Relaxed structures: Ga5AlN3Sb3

Films of Ga5AlN3Sb3 with (010) faces were cut to different thicknesses. Each has the bulk's composition, and bare surfaces. Indices refer to the conventional cell of the ordered crystal (Cm). The in-plane lattice was held at the bulk's, and all atoms relaxed.

The (010) surface of Ga5AlN3Sb3 (Cm), 5.6 Å film, relaxed in HSE06:
12
Lattice="6.0498 0.0013 0 -0.0205 6.53 0 0 0 17.521" pbc="T T F"
Sb 0.681 4.471 6.328
Ga 3.072 3.764 6.943
N 3.863 2.112 7.239
Ga 5.726 2.269 7.367
N 0.747 1.251 8.76
Ga 2.893 1.356 8.76
Sb 3.866 5.495 8.76
Al 0.474 5.854 8.76
Ga 5.726 2.269 10.154
N 3.863 2.112 10.282
Ga 3.072 3.764 10.578
Sb 0.681 4.471 11.193

The (010) surface of Ga5AlN3Sb3 (Cm), 5.6 Å film, relaxed in PBEsol:
12
Lattice="6.0333 -0.0011 0 -0.0229 6.5228 0 0 0 17.521" pbc="T T F"
Sb 0.661 4.467 6.331
Ga 3.062 3.764 6.937
N 3.847 2.099 7.231
Ga 5.711 2.271 7.381
N 0.759 1.244 8.76
Ga 2.871 1.363 8.76
Sb 3.853 5.492 8.76
Al 0.509 5.829 8.76
Ga 5.711 2.271 10.14
N 3.847 2.099 10.29
Ga 3.062 3.764 10.584
Sb 0.661 4.467 11.19

The (010) surface of Ga5AlN3Sb3 (Cm), 5.6 Å film, relaxed in r2SCAN:
12
Lattice="6.0639 0.0009 0 -0.0209 6.5455 0 0 0 17.521" pbc="T T F"
Sb 0.687 4.469 6.325
Ga 3.078 3.774 6.948
N 3.876 2.124 7.244
Ga 5.741 2.276 7.37
N 0.75 1.248 8.76
Ga 2.899 1.361 8.76
Sb 3.867 5.515 8.76
Al 0.465 5.868 8.76
Ga 5.741 2.276 10.151
N 3.876 2.124 10.277
Ga 3.078 3.774 10.573
Sb 0.687 4.469 11.196

The (010) surface of Ga5AlN3Sb3 (Cm), 11.1 Å film, relaxed in HSE06:
24
Lattice="6.0498 0.0013 0 -0.0205 6.53 0 0 0 23.0745" pbc="T T F"
Sb 0.653 4.438 6.144
Ga 2.965 3.811 7.066
N 3.849 2.243 7.514
Ga 5.715 2.426 7.516
Al 0.4 5.93 8.444
N 0.739 1.249 8.686
Sb 3.844 5.523 8.814
Ga 2.835 1.399 8.917
Ga 5.758 1.907 10.337
Sb 0.78 4.298 10.536
N 3.782 1.993 10.603
Ga 3.345 3.971 10.962
Ga 3.355 0.706 12.113
Sb 0.79 1.033 12.538
N 3.772 5.258 12.471
Ga 5.747 5.172 12.737
Ga 2.825 4.664 14.157
Sb 3.854 2.258 14.26
N 0.729 4.514 14.388
Al 0.41 2.665 14.631
N 3.838 5.508 15.561
Ga 5.705 5.691 15.559
Ga 2.975 0.546 16.009
Sb 0.664 1.173 16.931

The (010) surface of Ga5AlN3Sb3 (Cm), 11.1 Å film, relaxed in PBEsol:
24
Lattice="6.0333 -0.0011 0 -0.0229 6.5228 0 0 0 23.0745" pbc="T T F"
Sb 0.64 4.439 6.151
Ga 2.954 3.815 7.079
N 3.837 2.234 7.514
Ga 5.703 2.445 7.545
Al 0.419 5.918 8.445
N 0.749 1.251 8.69
Sb 3.832 5.517 8.838
Ga 2.815 1.401 8.921
Ga 5.737 1.893 10.334
Sb 0.773 4.287 10.541
N 3.764 1.982 10.601
Ga 3.331 3.949 10.972
Ga 3.343 0.688 12.103
Sb 0.784 1.026 12.533
N 3.752 5.244 12.474
Ga 5.725 5.154 12.74
Sb 3.844 2.256 14.236
Ga 2.804 4.662 14.153
N 0.737 4.512 14.384
Al 0.431 2.657 14.629
Ga 5.692 5.706 15.53
N 3.825 5.495 15.56
Ga 2.966 0.554 15.995
Sb 0.651 1.177 16.923

The (010) surface of Ga5AlN3Sb3 (Cm), 11.1 Å film, relaxed in r2SCAN:
24
Lattice="6.0639 0.0009 0 -0.0209 6.5455 0 0 0 23.0745" pbc="T T F"
Sb 0.662 4.432 6.149
Ga 2.975 3.815 7.069
N 3.864 2.249 7.519
Ga 5.733 2.422 7.514
Al 0.393 5.944 8.446
N 0.741 1.246 8.688
Sb 3.849 5.54 8.806
Ga 2.844 1.4 8.919
Ga 5.77 1.924 10.338
Sb 0.778 4.309 10.543
N 3.789 2.006 10.604
Ga 3.343 3.991 10.956
Ga 3.353 0.719 12.119
Sb 0.788 1.037 12.532
N 3.779 5.278 12.47
Ga 5.76 5.196 12.737
Ga 2.834 4.673 14.155
Sb 3.86 2.268 14.269
N 0.731 4.519 14.387
Al 0.403 2.671 14.628
N 3.853 5.522 15.555
Ga 5.723 5.695 15.561
Ga 2.986 0.542 16.005
Sb 0.672 1.159 16.926

The (010) surface of Ga5AlN3Sb3 (Cm), 16.7 Å film, relaxed in HSE06:
36
Lattice="6.0498 0.0013 0 -0.0205 6.53 0 0 0 28.6281" pbc="T T F"
Sb 0.66 4.482 6.127
Ga 2.942 3.866 7.137
N 3.837 2.291 7.536
Ga 5.706 2.462 7.475
Al 0.377 5.955 8.431
N 0.724 1.276 8.631
Ga 2.815 1.433 8.93
Sb 3.83 5.556 8.916
Ga 5.726 1.943 10.262
Sb 0.751 4.32 10.533
N 3.768 2.022 10.631
Ga 3.308 3.981 11.07
Ga 3.358 0.701 12.131
Sb 0.794 1.003 12.366
N 3.76 5.263 12.629
Ga 5.745 5.218 12.766
Sb 3.843 2.166 14.314
Al 0.398 2.684 14.314
N 0.734 4.506 14.314
Ga 2.813 4.661 14.314
Ga 5.745 5.218 15.862
N 3.76 5.263 15.999
Sb 0.794 1.003 16.262
Ga 3.358 0.701 16.497
Ga 3.308 3.981 17.558
N 3.768 2.022 17.998
Sb 0.751 4.32 18.095
Ga 5.726 1.943 18.366
Ga 2.815 1.433 19.698
Sb 3.83 5.556 19.712
N 0.724 1.276 19.997
Al 0.377 5.955 20.197
N 3.837 2.291 21.092
Ga 5.706 2.462 21.154
Ga 2.942 3.866 21.491
Sb 0.66 4.482 22.501

The (010) surface of Ga5AlN3Sb3 (Cm), 16.7 Å film, relaxed in PBEsol:
36
Lattice="6.0333 -0.0011 0 -0.0229 6.5228 0 0 0 28.6281" pbc="T T F"
Sb 0.654 4.484 6.137
Ga 2.932 3.875 7.167
N 3.828 2.286 7.547
Ga 5.698 2.487 7.511
Al 0.396 5.945 8.435
N 0.736 1.278 8.64
Ga 2.796 1.438 8.943
Sb 3.822 5.555 8.955
Ga 5.704 1.932 10.262
Sb 0.742 4.31 10.541
N 3.749 2.014 10.638
Ga 3.292 3.96 11.092
Ga 3.353 0.685 12.132
Sb 0.789 0.994 12.365
N 3.74 5.249 12.639
Ga 5.72 5.202 12.769
Sb 3.822 2.16 14.314
Al 0.408 2.68 14.314
N 0.736 4.511 14.314
Ga 2.793 4.657 14.314
Ga 5.72 5.202 15.859
N 3.74 5.249 15.99
Sb 0.789 0.994 16.264
Ga 3.353 0.685 16.496
Ga 3.292 3.96 17.537
N 3.749 2.014 17.99
Sb 0.742 4.31 18.087
Ga 5.704 1.932 18.366
Ga 2.796 1.438 19.685
Sb 3.822 5.555 19.674
N 0.736 1.278 19.988
Al 0.396 5.945 20.193
N 3.828 2.286 21.081
Ga 5.698 2.487 21.118
Ga 2.932 3.875 21.461
Sb 0.654 4.484 22.491

The (010) surface of Ga5AlN3Sb3 (Cm), 16.7 Å film, relaxed in r2SCAN:
36
Lattice="6.0639 0.0009 0 -0.0209 6.5455 0 0 0 28.6281" pbc="T T F"
Sb 0.669 4.472 6.131
Ga 2.955 3.865 7.136
N 3.854 2.291 7.538
Ga 5.726 2.456 7.474
Al 0.372 5.966 8.43
N 0.728 1.27 8.633
Ga 2.828 1.431 8.929
Sb 3.837 5.569 8.904
Ga 5.742 1.958 10.263
Sb 0.749 4.33 10.538
N 3.776 2.031 10.629
Ga 3.308 3.999 11.062
Ga 3.358 0.714 12.138
Sb 0.792 1.007 12.366
N 3.768 5.285 12.628
Ga 5.758 5.238 12.764
Sb 3.849 2.182 14.314
Al 0.388 2.695 14.314
N 0.733 4.518 14.314
Ga 2.821 4.675 14.314
Ga 5.758 5.238 15.864
N 3.768 5.285 16
Sb 0.792 1.007 16.262
Ga 3.358 0.714 16.49
Ga 3.308 3.999 17.566
N 3.776 2.031 17.999
Sb 0.749 4.33 18.09
Ga 5.742 1.958 18.365
Ga 2.828 1.431 19.699
Sb 3.837 5.569 19.724
N 0.728 1.27 19.995
Al 0.372 5.966 20.198
N 3.854 2.291 21.09
Ga 5.726 2.456 21.154
Ga 2.955 3.865 21.493
Sb 0.669 4.472 22.497
